Relaxed structures from a DFT study of interstitial Si in Cu2O (Pn-3m)

They can include metastable forms and reference structures, such as a clean host or a free molecule. Learned potentials proposed many of the starting structures, and made any amorphous part.

A periodic cell (Cu36O18Si, charge +2), relaxed in r2SCAN:
55
Lattice="0 -4.2466 -8.4931 -8.4931 0 4.2466 -4.2466 8.4931 0" pbc="T T T"
O -3.246 1.23 -7.502
Cu -4.274 2.381 -6.484
Cu -2.226 0.137 -6.427
Cu -4.262 -1.976 -6.324
Cu -6.361 0.056 -6.347
Cu -6.436 4.435 -6.187
O -1.172 -0.971 -5.404
O -5.219 -0.848 -5.266
O -9.394 3.23 -5.301
O -5.21 3.413 -5.282
Cu -2.129 -2.07 -4.277
Cu -6.223 2.247 -4.28
Cu -8.425 -0.006 -4.239
Cu -4.182 0.23 -4.223
Cu -10.555 2.247 -4.241
Si -11.963 4.343 -4.19
Cu -8.328 4.26 -4.234
Cu -4.054 4.325 -4.191
Cu -6.155 -1.886 -4.097
O -7.294 1.105 -3.316
O -3.16 1.244 -3.095
O -7.312 5.305 -3.15
O -7.217 -3.002 -3.047
Cu -2.232 -0.138 -2.337
Cu -6.316 0.044 -2.181
Cu -8.373 2.068 -2.204
Cu -4.202 6.222 -2.201
Cu -8.449 -1.972 -2.093
Cu -6.337 4.166 -2.071
Cu -8.447 6.356 -2.141
Cu -4.275 2.177 -1.992
Cu -10.407 4.352 -2.009
O -5.568 7.089 -1.38
O -5.295 -1.057 -1.124
O -9.477 3.047 -1.132
O -5.376 3.126 -0.89
Cu -6.527 6.065 -0.203
Cu -8.575 -0.016 -0.021
Cu -4.309 -0.019 0.023
Cu -10.562 2.16 0.025
Cu -8.484 4.089 -0.005
Cu -10.486 6.335 -0.012
Cu -1.409 -0.106 0.064
Cu -6.468 2.049 0.12
Cu -4.269 4.259 0.059
Cu -2.267 2.18 0.16
O -7.516 0.936 1.14
O -7.51 5.199 1.067
O -11.417 5.275 1.148
O -3.35 1.059 1.162
Cu -8.453 6.35 2.121
Cu -6.347 -0.013 2.201
Cu -10.462 4.152 2.232
Cu -8.546 1.927 2.309
O -9.526 3.065 3.374

A periodic cell (Cu36O18Si), relaxed in r2SCAN:
55
Lattice="0 -4.2466 -8.4931 -8.4931 0 4.2466 -4.2466 8.4931 0" pbc="T T T"
O -0.453 -3.307 -7.506
O -3.166 1.043 -7.351
O -3.224 -2.933 -7.199
Cu -1.972 -0.013 -6.401
Cu -4.236 2.106 -6.302
Cu -4.386 -1.985 -6.193
Cu -6.434 -0.001 -6.237
Cu -6.496 4.275 -6.231
O -0.849 -1.16 -5.492
O -9.56 3.145 -5.334
O -5.285 3.214 -5.281
O -5.444 -1.004 -5.085
Cu -1.923 -2.207 -4.41
Cu -8.442 4.212 -4.323
Cu -4.094 4.252 -4.301
Cu -8.381 0.003 -4.177
Cu -4.283 0.153 -4.248
Cu -6.294 2.115 -4.198
Cu -10.672 2.162 -4.199
Si -11.736 4.621 -3.843
Cu -6.068 -2.067 -3.668
O -3.132 1.219 -3.277
O -7.282 5.245 -3.339
O -7.267 0.998 -3.091
Cu -2.169 -0.179 -2.575
Cu -4.17 6.201 -2.37
Cu -8.402 2.103 -2.162
Cu -6.299 4.144 -2.217
Cu -8.235 6.356 -2.189
Cu -4.153 2.156 -2.055
Cu -10.274 4.742 -2.054
Cu -7.78 -2.049 -1.984
Cu -6.128 -0.015 -2.008
O -5.609 6.982 -1.561
O -9.5 3.234 -1.223
O -4.852 -0.964 -1.008
O -5.294 3.16 -1.01
Cu -1.221 -0.2 -0.272
Cu -6.441 6.001 -0.228
Cu -8.436 -0.053 -0.093
Cu -10.557 2.234 -0.114
Cu -10.299 6.445 -0.058
Cu -8.459 4.153 -0.005
Cu -4.204 4.226 0.042
Cu -3.957 0.137 0.118
Cu -6.379 2.117 0.051
Cu -2.228 2.31 0.066
O -11.393 5.295 0.921
O -7.496 1.045 1.051
O -7.437 5.226 1.096
Cu -8.519 2.139 2.117
Cu -10.471 4.243 2.106
Cu -8.421 6.402 2.117
Cu -6.458 0.003 2.179
O -9.483 3.214 3.256

A periodic cell (Cu36O18Si, charge -2), relaxed in r2SCAN:
55
Lattice="0 -4.2466 -8.4931 -8.4931 0 4.2466 -4.2466 8.4931 0" pbc="T T T"
O -3.716 1.09 -7.364
Cu -4.294 2.953 -6.835
Cu -4.246 -1.961 -6.544
Cu -2.471 0.295 -6.287
Cu -6.477 4.189 -6.071
O -5.36 -0.813 -5.611
O -1.306 -0.583 -5.181
O -5.362 3.12 -5.09
O -9.652 2.982 -4.983
Cu -4.06 4.683 -5.016
Cu -5.743 -2.103 -4.393
Cu -4.372 0.137 -4.356
Cu -2.16 -1.963 -4.286
Cu -8.622 -0.177 -4.268
Cu -6.48 2.038 -4.2
Cu -10.909 1.981 -4.09
Cu -8.396 4.066 -4.116
O -7.505 0.843 -3.248
O -3.283 1.113 -3.233
O -7.384 5.384 -3.24
O -10.188 5.238 -2.996
Si -7.64 -3.359 -2.943
Cu -4.229 6.163 -2.361
Cu -2.271 -0.068 -2.273
Cu -6.454 4.247 -2.17
Cu -4.181 -2.045 -2.085
Cu -6.428 -0.115 -2.091
Cu -8.285 1.991 -2.056
Cu -4.372 2.054 -2.135
Cu -8.703 -1.683 -2.013
Cu -10.612 3.482 -1.823
O -5.361 7.265 -1.475
O -5.452 3.116 -1.143
O -5.285 -1.029 -0.967
O -9.114 2.967 -0.762
Cu -0.102 -0.018 -0.435
Cu -6.408 6.499 -0.197
Cu -4.484 4.224 -0.067
Cu -4.239 0.038 0.095
Cu -8.401 0.103 0.063
Cu -2 1.894 0.088
Cu -6.293 2.031 0.067
Cu -8.364 4.395 0.059
Cu -10.576 6.338 0.063
Cu -10.398 2.041 0.205
O -11.631 5.094 0.93
O -7.503 5.687 1.021
O -7.235 0.967 1.216
O -3.156 1.002 1.221
Cu -6.54 4.491 2.007
Cu -10.659 4.074 2.055
Cu -8.453 1.973 2.185
Cu -8.607 6.435 2.259
Cu -6.321 -0.135 2.37
O -9.644 3.022 3.13

A periodic cell (Cu36O18Si, charge -1, atomic moments summing to 0.9 μB), relaxed in r2SCAN:
55
Lattice="0 -4.2466 -8.4931 -8.4931 0 4.2466 -4.2466 8.4931 0" pbc="T T T"
O -0.683 -3.293 -7.441
O -3.082 1.027 -7.364
Cu -1.911 -0.035 -6.412
Cu -3.869 2.455 -6.362
Cu -4.419 -1.969 -6.178
Cu -6.405 -0.035 -6.213
Cu -6.52 4.293 -6.231
O -9.629 3.143 -5.459
O -0.811 -1.132 -5.418
O -5.275 3.218 -5.288
O -5.487 -1.064 -5.011
Cu -1.959 -2.206 -4.42
Cu -8.497 4.17 -4.416
Cu -8.432 -0.055 -4.261
Cu -4.334 0.157 -4.263
Cu -10.519 1.972 -4.33
Cu -4.091 4.288 -4.303
Cu -6.29 2.095 -4.241
Cu -6.157 -2.353 -3.755
O -3.208 1.33 -3.389
Si -11.929 4.458 -3.417
O -7.342 5.205 -3.396
O -7.267 0.908 -3.191
Cu -2.281 -0.104 -2.693
Cu -4.203 6.265 -2.407
Cu -8.286 2.054 -2.182
Cu -6.323 4.158 -2.245
Cu -8.305 6.293 -2.228
Cu -6.125 -0.086 -2.098
Cu -4.193 2.23 -2.099
Cu -7.777 -2.062 -1.939
Cu -10.381 4.638 -1.801
O -5.686 7.061 -1.695
O -9.269 3.212 -1.153
O -4.853 -0.978 -1.054
O -5.313 3.209 -0.998
Cu -1.148 -0.03 -0.505
Cu -6.416 6.127 -0.278
Cu -10.458 2.271 -0.113
Cu -8.329 -0.051 -0.037
Cu -3.942 0.148 0.045
Cu -2.258 2.296 0.031
Cu -10.257 6.452 -0.038
Cu -6.309 2.099 0.108
Cu -8.282 4.19 0.056
Cu -4.162 4.221 0.057
O -11.392 5.35 0.949
O -7.295 0.925 1.128
O -7.277 5.32 1.122
O -3.297 1.325 1.273
Cu -8.484 2.039 2.034
Cu -10.471 4.26 2.096
Cu -8.383 6.465 2.07
Cu -7.022 0.146 2.938
O -9.499 3.125 3.152

A periodic cell (Cu36O18Si, charge +1, atomic moments summing to 0.8 μB), relaxed in r2SCAN:
55
Lattice="0 -4.2466 -8.4931 -8.4931 0 4.2466 -4.2466 8.4931 0" pbc="T T T"
O -3.246 1.219 -7.517
Cu -4.257 2.413 -6.53
Cu -2.229 0.145 -6.432
Cu -4.308 -1.972 -6.287
Cu -6.345 0.06 -6.342
Cu -6.447 4.438 -6.184
O -1.199 -0.957 -5.385
O -9.36 3.185 -5.347
O -5.201 3.408 -5.287
O -5.223 -0.818 -5.226
Cu -2.144 -2.079 -4.275
Cu -6.217 2.245 -4.285
Cu -10.571 2.267 -4.258
Cu -8.337 4.232 -4.261
Cu -8.43 0.003 -4.237
Cu -4.179 0.258 -4.194
Cu -4.052 4.314 -4.189
Si -11.997 4.377 -4.153
Cu -6.162 -1.874 -4.076
O -7.285 1.102 -3.314
O -7.344 5.292 -3.165
O -3.144 1.256 -3.068
O -7.217 -2.961 -3
Cu -2.223 -0.15 -2.344
Cu -6.314 0.052 -2.161
Cu -8.382 2.066 -2.218
Cu -4.18 6.191 -2.237
Cu -8.463 -1.945 -2.056
Cu -6.351 4.158 -2.099
Cu -8.458 6.353 -2.147
Cu -4.276 2.185 -1.984
Cu -10.406 4.368 -1.997
O -5.57 7.038 -1.447
O -5.27 -1.039 -1.118
O -9.485 3.04 -1.141
O -5.396 3.13 -0.898
Cu -6.502 6.047 -0.236
Cu -1.408 -0.117 0.039
Cu -8.581 -0.008 -0.022
Cu -4.302 -0.004 0.043
Cu -10.558 2.164 0.034
Cu -8.477 4.065 -0.015
Cu -4.269 4.248 0.047
Cu -10.452 6.345 -0.01
Cu -6.464 2.043 0.127
Cu -2.293 2.198 0.179
O -7.475 5.168 1.031
O -7.526 0.941 1.138
O -11.381 5.257 1.124
O -3.384 1.087 1.191
Cu -8.394 6.325 2.09
Cu -6.379 -0.019 2.239
Cu -10.439 4.148 2.23
Cu -8.551 1.902 2.339
O -9.529 3.066 3.389

A periodic cell (Cu36O18Si, charge +2), relaxed in r2SCAN:
55
Lattice="0 -4.2466 -8.4931 -8.4931 0 4.2466 -4.2466 8.4931 0" pbc="T T T"
O -3.187 1.082 -7.66
O -3.249 -3.293 -7.062
Cu -4.072 -0.514 -6.976
Cu -1.898 0.268 -6.461
Cu -4.173 2.075 -6.43
Cu -6.312 4.037 -6.234
Si -4.524 -2.465 -6.114
Cu -6.433 -0.23 -6.066
O -9.483 3.139 -5.491
O -1.097 -0.9 -5.249
O -5.211 2.979 -5.206
O -5.508 -1.518 -4.942
Cu -10.567 2.089 -4.463
Cu -8.528 4.262 -4.36
Cu -2.211 -2.004 -4.257
Cu -8.627 -0.161 -4.285
Cu -4.394 -0.135 -4.239
Cu -6.368 1.91 -4.246
Cu -4.17 4.17 -4.235
Cu -6.715 -2.375 -3.867
O -3.231 1.054 -3.384
O -7.512 5.335 -3.251
O -7.545 0.913 -3.236
O -12.041 5.01 -2.894
Cu -2.232 -0.005 -2.257
Cu -4.298 2.078 -2.277
Cu -4.254 6.443 -2.271
Cu -6.401 -0.048 -2.151
Cu -8.491 2.112 -2.2
Cu -6.495 4.177 -2.242
Cu -4.241 -2.095 -2.098
Cu -10.689 4.132 -1.999
Cu -8.662 -2.171 -1.942
O -5.432 3.083 -1.232
O -5.421 7.407 -1.206
O -5.237 -0.957 -1.057
O -9.404 3.224 -1.055
Cu -4.302 4.503 -0.665
Cu -10.534 2.125 -0.069
Cu -8.456 0.143 0.019
Cu -6.32 6.272 -0.043
Cu -10.56 6.444 -0.044
Cu -4.488 8.368 0.048
Cu -4.146 -0.004 0.081
Cu -8.345 4.234 0.057
Cu -2.305 2.082 0.212
Cu -5.808 2.254 0.485
O -11.624 5.362 0.984
O -7.392 1.219 1.066
O -7.193 5.161 1.155
Cu -6.327 0.044 2.023
Cu -8.616 2.078 2.147
Cu -10.669 4.215 2.086
Cu -8.341 6.261 2.078
O -9.788 3.037 3.217

A periodic cell (Cu36O18Si, charge +2), relaxed in r2SCAN:
55
Lattice="0 -4.2466 -8.4931 -8.4931 0 4.2466 -4.2466 8.4931 0" pbc="T T T"
O -3.554 0.598 -7.038
Cu -6.366 4.27 -6.324
Cu -4.252 -2.207 -6.248
Cu -6.391 -0.068 -6.23
Cu -2.306 -0.437 -6.117
Cu -4.588 1.823 -6.07
O -9.365 3.434 -5.558
O -0.948 -1.269 -5.226
O -5.399 -1.214 -5.191
O -5.444 3.167 -5.175
Cu -8.611 0.021 -4.308
Cu -4.24 4.22 -4.276
Cu -8.402 4.307 -4.268
Cu -6.461 -2.304 -4.187
Cu -2.072 -2.283 -4.158
Cu -4.397 -0.069 -4.146
Cu -6.531 2.1 -4.133
O -3.286 1.126 -3.279
O -7.483 -3.449 -3.196
O -7.629 1.021 -3.124
Si -10.864 1.813 -2.973
O -7.39 5.211 -3.035
Cu -4.199 6.373 -2.384
Cu -2.189 0.028 -2.284
Cu -8.484 -2.34 -2.128
Cu -4.166 -2.081 -2.103
Cu -6.409 0.06 -2.147
Cu -4.218 2.187 -2.088
Cu -8.544 2.121 -1.969
Cu -10.582 4.178 -2.044
Cu -6.267 4.217 -1.974
O -5.306 7.422 -1.337
O -5.186 -0.886 -1.16
O -9.443 3.311 -0.865
O -5.087 3.297 -0.907
Cu -3.89 4.741 -0.517
Cu -10.47 6.47 -0.175
Cu -4.122 0.136 -0.055
Cu -2.088 2.147 -0.052
Cu -6.217 6.405 -0.099
Cu -8.433 -0.047 -0.048
Cu -10.618 2.198 0.027
Cu -6.283 2.277 0.028
Cu -8.262 4.335 0.092
O -11.554 5.363 0.805
O -7.451 1.165 0.917
O -3.102 1.153 1.099
O -7.159 5.392 1.115
Cu -6.278 0.189 1.929
Cu -8.507 2.16 2.035
Cu -10.606 4.306 1.976
Cu -8.295 6.53 1.993
O -9.606 3.209 3.065
Cu -10.709 6.425 3.357
Cu -12.727 8.384 4.049

A periodic cell (Cu36O18Si, charge +1, atomic moments summing to 0.9 μB), relaxed in r2SCAN:
55
Lattice="0 -4.2466 -8.4931 -8.4931 0 4.2466 -4.2466 8.4931 0" pbc="T T T"
O -3.622 1.586 -7.821
Si -2.438 1.161 -6.654
Cu -4.235 -2.356 -6.424
Cu -2.135 -0.993 -6.432
Cu -4.538 2.436 -6.433
Cu -6.219 -0.086 -6.322
Cu -6.391 4.204 -6.222
O -9.466 3.276 -5.495
O -5.243 -1.258 -5.305
O -0.842 -1.298 -5.07
O -5.319 3.301 -5.018
Cu -10.809 2.453 -4.577
Cu -6.387 -2.257 -4.285
Cu -4.266 -0.041 -4.328
Cu -8.45 4.225 -4.278
Cu -8.639 -0.088 -4.234
Cu -6.481 2.167 -4.152
Cu -2.015 -2.284 -4.062
Cu -4.131 4.333 -4.044
O -3.309 1.176 -3.338
O -7.467 -3.316 -3.248
O -7.667 1.11 -3.236
O -7.435 5.192 -3.081
Cu -6.532 0.051 -2.263
Cu -2.279 0.092 -2.277
Cu -4.288 -2.131 -2.204
Cu -4.208 6.511 -2.204
Cu -8.651 2.242 -2.146
Cu -4.207 2.264 -2.15
Cu -10.56 4.337 -2.081
Cu -8.347 -2.289 -2.01
Cu -6.259 4.34 -1.946
O -5.426 -1.027 -1.285
O -5.433 7.524 -1.256
O -5.032 3.402 -0.962
O -9.459 3.409 -0.928
Cu -4.301 -0.118 -0.158
Cu -0.112 0.052 -0.153
Cu -2.16 1.889 -0.073
Cu -10.697 2.284 -0.086
Cu -6.189 2.305 -0.054
Cu -10.562 6.418 -0.051
Cu -6.372 6.476 -0.07
Cu -8.341 -0.008 -0.008
Cu -8.293 4.366 0.1
Cu -3.788 3.756 0.451
O -7.322 1.216 0.892
O -3.191 0.765 1.002
O -11.484 5.412 1.186
O -7.159 5.354 1.158
Cu -6.298 0.082 1.927
Cu -8.412 2.114 2.055
Cu -10.485 4.204 2.132
Cu -8.373 6.364 2.086
O -9.561 3.001 3.166

A periodic cell (Cu36O18Si, charge +1, atomic moments summing to 0.9 μB), relaxed in r2SCAN:
55
Lattice="0 -4.2466 -8.4931 -8.4931 0 4.2466 -4.2466 8.4931 0" pbc="T T T"
O -2.716 1.177 -6.983
Cu -4.768 1.733 -6.86
Cu -4.18 -2.095 -6.413
Cu -6.215 4.168 -6.416
Cu -1.629 0.007 -6.039
O -5.001 3.101 -5.529
O -5.303 -1.017 -5.419
O -9.653 3.334 -5.27
O -0.787 -1.342 -5.132
Cu -6.123 2.128 -4.429
Cu -6.336 -2.101 -4.341
Cu -8.294 -0.009 -4.252
Cu -4.236 -0.045 -4.273
Cu -4.085 4.114 -4.286
Cu -8.588 4.418 -4.255
Cu -2.096 -2.146 -4.149
Cu -10.402 2.254 -4.008
O -7.354 -3.266 -3.33
O -3.067 1.005 -3.309
O -7.21 1.127 -3.312
O -7.577 5.461 -3.144
Cu -4.226 2.051 -2.36
Cu -6.513 4.164 -2.394
Cu -6.326 -0.009 -2.151
Cu -8.328 2.123 -2.228
Cu -10.539 4.245 -2.184
Cu -8.332 -2.321 -2.105
Cu -2.134 -0.006 -2.118
Cu -4.408 -2.064 -2.011
Cu -4.432 6.242 -2.002
O -5.453 3.02 -1.429
O -9.476 3.125 -1.183
O -5.475 7.392 -0.985
O -5.494 -1.084 -0.903
Cu -6.407 2.017 -0.237
Cu -5.366 4.446 -0.125
Cu -0.081 -0.02 -0.037
Cu -10.442 2.084 -0.028
Cu -8.619 4.234 -0.029
Cu -8.37 -0.115 0.137
Cu -4.311 -0.053 0.076
Cu -2.023 2.062 0.12
Cu -6.696 6.476 0.101
Cu -10.748 6.286 0.178
Si -3.309 4.204 0.497
O -7.421 1.171 1.024
O -3.155 0.953 1.111
O -7.747 5.312 1.142
O -11.783 5.185 1.252
Cu -6.433 0.119 2.133
Cu -8.454 2.203 2.123
Cu -6.539 4.27 2.124
Cu -8.704 6.44 2.182
Cu -10.699 4.217 2.402
O -9.449 3.165 3.298

A periodic cell (Cu80O40Si, charge +2), relaxed in r2SCAN:
121
Lattice="4.2466 8.4931 8.4931 8.4931 -4.2466 8.4931 4.2466 8.4931 -8.4931" pbc="T T T"
Cu 4.39 8.585 -4.301
Cu 6.344 6.37 -4.192
Cu 6.422 10.6 -4.248
O 5.188 5.349 -3.176
O 5.393 9.561 -3.124
Cu 6.289 4.23 -2.208
Cu 8.551 10.616 -2.153
Cu 6.391 12.718 -2.202
Cu 8.517 6.362 -2.125
Cu 6.429 8.481 -2.075
Cu 4.203 6.354 -1.974
Cu 1.951 3.81 -1.885
O 7.455 11.674 -1.123
O 3.351 3.035 -0.997
O 7.464 7.396 -1.031
Cu 8.409 4.189 -0.116
Cu 8.532 12.734 -0.075
Cu 10.517 6.319 -0.006
Cu 6.342 6.379 -0.002
Cu 8.515 8.465 0.035
Cu 6.391 10.691 0.008
Cu 2.273 2.002 0.077
Cu 4.282 4.211 0.05
Cu 10.562 10.656 0.086
O 9.423 5.239 0.995
O 9.624 13.766 0.986
O 1.12 1.04 1.116
O 5.403 0.979 1.059
O 5.254 5.372 1.075
O 9.532 9.542 1.124
O 5.328 9.732 1.157
Cu 8.494 2.091 1.851
Cu 10.722 4.384 1.963
Cu 8.68 14.985 1.968
Cu 4.305 2.056 2.08
Cu 6.339 4.248 2.055
Cu 8.406 6.324 2.066
Cu 12.754 6.357 2.134
Cu 8.449 10.637 2.133
Cu 10.638 12.725 2.108
Cu 2.2 -0.019 2.171
Cu 4.23 6.43 2.173
Cu 10.582 8.441 2.16
Cu 6.358 8.577 2.151
O 7.441 3.106 2.99
O 11.915 3.409 2.959
O 3.203 3.121 3.105
O 7.376 7.401 3.129
O 7.357 11.763 3.101
O 11.62 7.341 3.203
O 11.684 11.683 3.194
O 3.222 -1.08 3.278
Cu 10.553 2.129 3.258
Cu 8.858 0.448 3.686
Cu 8.528 4.095 4.098
Cu 6.412 2.107 4.154
Cu 4.254 4.186 4.168
Cu 6.353 6.317 4.192
Cu 8.464 8.433 4.179
Cu 12.721 8.422 4.202
Cu 6.413 10.631 4.214
Cu 10.61 10.588 4.193
Cu 12.754 12.748 4.24
Cu 8.387 12.825 4.196
Cu 4.33 -0.013 4.293
Cu 10.601 6.232 4.267
Cu 4.315 8.557 4.318
O 5.31 5.238 5.241
O 9.57 9.472 5.203
O 13.794 9.502 5.23
O 5.42 1.079 5.314
O 9.564 5.07 5.266
O 13.818 13.83 5.271
Si 10.425 1.771 5.418
O 5.432 9.585 5.368
O 9.204 0.61 5.67
Cu 8.549 6.213 6.305
Cu 4.313 6.374 6.285
Cu 6.498 8.442 6.346
Cu 10.588 8.389 6.279
Cu 12.709 10.565 6.264
Cu 14.932 12.793 6.298
Cu 6.34 -0.041 6.449
Cu 6.353 4.24 6.366
Cu 12.741 6.314 6.382
Cu 8.593 10.506 6.352
Cu 8.512 -2.246 6.471
Cu 10.572 4.089 6.467
Cu 8.202 1.863 6.639
O 11.616 11.626 7.295
O 16.053 11.759 7.323
O 11.604 7.336 7.389
O 7.568 7.351 7.371
O 7.4 -1.158 7.468
O 7.376 3.238 7.515
O 11.736 3.234 7.644
Cu 12.726 8.473 8.281
Cu 14.941 10.652 8.26
Cu 6.475 6.329 8.44
Cu 10.644 10.534 8.42
Cu 10.611 6.308 8.529
Cu 8.585 8.409 8.486
Cu 4.349 8.507 8.469
Cu 8.416 -0.088 8.571
Cu 8.482 4.264 8.564
Cu 12.761 4.378 8.639
Cu 10.646 2.143 8.655
O 13.837 9.568 9.243
O 9.509 1.017 9.555
O 9.568 5.287 9.631
Cu 14.835 8.513 10.402
Cu 10.584 -0.056 10.599
Cu 8.472 2.092 10.632
Cu 10.645 4.264 10.703
Cu 8.516 6.365 10.685
Cu 10.68 8.47 10.704
Cu 12.767 6.498 10.768
O 11.72 3.243 11.779
O 11.788 7.584 11.878
Cu 10.617 2.129 12.738
Cu 10.693 6.466 12.834

A periodic cell (Cu80O40Si), relaxed in r2SCAN:
121
Lattice="4.2466 8.4931 8.4931 8.4931 -4.2466 8.4931 4.2466 8.4931 -8.4931" pbc="T T T"
Cu 6.356 6.441 -4.292
Cu 4.293 8.487 -4.315
Cu 6.549 10.708 -4.245
O 5.416 9.55 -3.318
O 5.361 5.348 -3.191
Cu 6.41 4.243 -2.159
Cu 6.397 8.514 -2.161
Cu 6.327 12.637 -2.228
Cu 4.254 6.37 -2.137
Cu 8.434 6.448 -2.132
Cu 8.543 10.613 -2.125
O 7.438 11.67 -1.101
O 3.097 3.161 -0.959
O 7.408 7.492 -1.018
Cu 6.371 10.6 -0.055
Cu 8.444 4.243 -0.032
Cu 4.23 4.251 0.008
Cu 6.349 6.393 0.003
Cu 10.367 6.469 0
Cu 8.457 12.749 -0.017
Cu 8.483 8.503 0.084
Cu 10.605 10.579 0.098
Si 1.048 0.343 0.39
Cu 2.431 2.205 0.536
O 12.293 5.099 0.892
O 5.277 9.553 0.989
O 9.497 13.835 1.039
O 5.396 1.132 1.087
O 5.321 5.298 1.061
O 9.361 5.347 1.111
O 9.545 9.538 1.177
Cu 6.412 4.281 2.144
Cu 4.251 6.38 2.1
Cu 10.704 8.402 2.063
Cu 6.354 8.593 2.123
Cu 10.561 12.729 2.054
Cu 8.428 14.832 2.149
Cu 2.457 0.555 2.212
Cu 8.503 2.136 2.169
Cu 4.461 2.26 2.234
Cu 10.417 4.242 2.196
Cu 2.289 4.26 2.231
Cu 8.414 6.483 2.187
Cu 13.428 6.456 2.188
Cu 8.493 10.612 2.235
Cu 6.351 12.693 2.222
O 11.821 7.23 2.936
O 3.132 -0.961 3.129
O 11.643 11.623 3.056
O 11.64 3.217 3.165
O 7.486 3.251 3.232
O 7.462 7.649 3.239
O 7.423 11.665 3.301
O 3.49 3.373 3.37
Cu 10.746 6.326 4.119
Cu 12.751 8.342 4.059
Cu 12.617 12.811 4.068
Cu 4.248 0.028 4.227
Cu 8.589 4.33 4.238
Cu 10.624 10.654 4.245
Cu 8.533 0.007 4.274
Cu 10.631 2.146 4.262
Cu 6.445 2.163 4.29
Cu 8.537 8.641 4.341
Cu 8.513 12.766 4.291
Cu 4.584 4.382 4.414
Cu 6.531 6.547 4.355
Cu 6.324 10.627 4.359
O 13.756 9.418 5.148
O 13.612 13.947 5.125
O 5.351 1.064 5.289
O 9.592 1.073 5.332
O 9.653 5.409 5.283
O 5.216 9.543 5.36
O 9.602 9.67 5.421
O 5.616 5.455 5.493
Cu 14.508 12.571 5.943
Cu 12.807 6.316 6.249
Cu 12.679 10.488 6.211
Cu 10.656 4.284 6.334
Cu 4.178 6.281 6.262
Cu 8.385 -2.113 6.381
Cu 6.385 0.014 6.383
Cu 10.593 -0.002 6.438
Cu 8.534 2.093 6.431
Cu 8.626 6.468 6.38
Cu 10.67 8.508 6.369
Cu 6.556 4.273 6.515
Cu 6.294 8.552 6.513
Cu 8.47 10.68 6.461
O 15.348 11.221 6.892
O 11.73 7.349 7.327
O 11.743 11.632 7.329
O 11.639 3.155 7.4
O 7.369 -1.063 7.495
O 7.531 7.467 7.452
O 7.491 3.099 7.557
Cu 15.734 12.509 8.137
Cu 14.581 10.27 8.284
Cu 12.717 4.221 8.439
Cu 10.627 6.369 8.428
Cu 8.518 -0.051 8.528
Cu 10.623 2.075 8.491
Cu 6.328 6.502 8.548
Cu 12.704 8.37 8.509
Cu 8.572 8.543 8.531
Cu 10.698 10.622 8.456
Cu 8.519 4.247 8.559
O 9.646 0.963 9.582
O 9.554 5.388 9.56
O 13.707 9.419 9.653
Cu 8.52 2.04 10.568
Cu 10.616 4.278 10.579
Cu 8.458 6.444 10.602
Cu 12.742 6.371 10.574
Cu 10.695 8.524 10.609
O 11.657 3.186 11.636
O 11.74 7.449 11.674
Cu 10.555 2.05 12.599
Cu 12.684 4.259 12.73
Cu 10.581 6.437 12.663
